Relaxed structures: Sc3InN4

Biaxial strain was applied to Sc3InN4 in the (001) plane. Positive strain is tensile. Indices refer to the conventional cell of the ordered crystal (C2/c). On the cubic axes of the simpler crystal in which Sc and In aren't told apart, (001) is of the type {111}. The atoms and the rest of the lattice relaxed, so that the only stress is the imposed one.

Sc3InN4 (C2/c), -1.5% biaxial strain in the (001) plane, relaxed in r2SCAN (VASP):
{"group": "C2/c", "cell": {"a": 10.952, "b": 6.343, "c": 5.604, "beta": 108.98}, "sites": [["In", "4e", 0, 0.1288, 0.75], ["N", "8f", 0.128, 0.3827, 0.008], ["N", "8f", 0.1288, 0.1296, 0.4982], ["Sc", "4e", 0, 0.3745, 0.25], ["Sc", "8f", 0.25, 0.1246, 0.2507]]}

Sc3InN4 (C2/c), -1.5% biaxial strain in the (001) plane, relaxed in PBEsol (VASP):
{"group": "C2/c", "cell": {"a": 10.875, "b": 6.302, "c": 5.57, "beta": 108.95}, "sites": [["In", "4e", 0, 0.1294, 0.75], ["N", "8f", 0.1284, 0.3839, 0.0091], ["N", "8f", 0.1294, 0.1302, 0.4979], ["Sc", "4e", 0, 0.3746, 0.25], ["Sc", "8f", 0.2499, 0.1246, 0.2507]]}

Sc3InN4 (C2/c), +1.5% biaxial strain in the (001) plane, relaxed in r2SCAN (VASP):
{"group": "C2/c", "cell": {"a": 11.286, "b": 6.536, "c": 5.555, "beta": 109.78}, "sites": [["In", "4e", 0, 0.129, 0.75], ["N", "8f", 0.1279, 0.3828, 0.0075], ["N", "8f", 0.1289, 0.1299, 0.4977], ["Sc", "4e", 0, 0.3742, 0.25], ["Sc", "8f", 0.2499, 0.1243, 0.2507]]}

Sc3InN4 (C2/c), +1.5% biaxial strain in the (001) plane, relaxed in PBEsol (VASP):
{"group": "C2/c", "cell": {"a": 11.206, "b": 6.494, "c": 5.516, "beta": 109.76}, "sites": [["In", "4e", 0, 0.1297, 0.25], ["N", "8f", 0.1283, 0.3841, 0.5086], ["N", "8f", 0.1295, 0.1305, 0.9973], ["Sc", "4e", 0, 0.3743, 0.75], ["Sc", "8f", 0.2499, 0.1242, 0.7507]]}

Sc3InN4 (C2/c), +3% biaxial strain in the (001) plane, relaxed in r2SCAN (VASP):
{"group": "C2/c", "cell": {"a": 11.452, "b": 6.633, "c": 5.532, "beta": 110.18}, "sites": [["In", "4e", 0, 0.1291, 0.25], ["N", "8f", 0.1278, 0.3829, 0.5072], ["N", "8f", 0.129, 0.13, 0.9974], ["Sc", "4e", 0, 0.374, 0.75], ["Sc", "8f", 0.2499, 0.1241, 0.7507]]}

Sc3InN4 (C2/c), +3% biaxial strain in the (001) plane, relaxed in PBEsol (VASP):
{"group": "C2/c", "cell": {"a": 11.371, "b": 6.59, "c": 5.49, "beta": 110.17}, "sites": [["In", "4e", 0, 0.1299, 0.75], ["N", "8f", 0.1282, 0.3843, 0.0083], ["N", "8f", 0.1295, 0.1307, 0.4969], ["Sc", "4e", 0, 0.3741, 0.25], ["Sc", "8f", 0.2499, 0.124, 0.2508]]}

Sc3InN4 (C2/c), +3% biaxial strain in the (001) plane, other dimensions held, relaxed in r2SCAN (VASP):
{"group": "C2/c", "cell": {"a": 11.452, "b": 6.633, "c": 5.598, "beta": 109.91}, "sites": [["In", "4e", 0, 0.1289, 0.25], ["N", "8f", 0.1278, 0.383, 0.5074], ["N", "8f", 0.129, 0.13, 0.9976], ["Sc", "4e", 0, 0.3742, 0.75], ["Sc", "8f", 0.2499, 0.376, 0.2488]]}

Sc3InN4 (C2/c), +3% biaxial strain in the (001) plane, other dimensions held, relaxed in PBEsol (VASP):
{"group": "C2/c", "cell": {"a": 11.371, "b": 6.59, "c": 5.561, "beta": 109.89}, "sites": [["In", "4e", 0, 0.1296, 0.75], ["N", "8f", 0.1282, 0.3844, 0.0084], ["N", "8f", 0.1296, 0.1307, 0.4972], ["Sc", "4e", 0, 0.3743, 0.25], ["Sc", "8f", 0.2498, 0.3761, 0.7485]]}
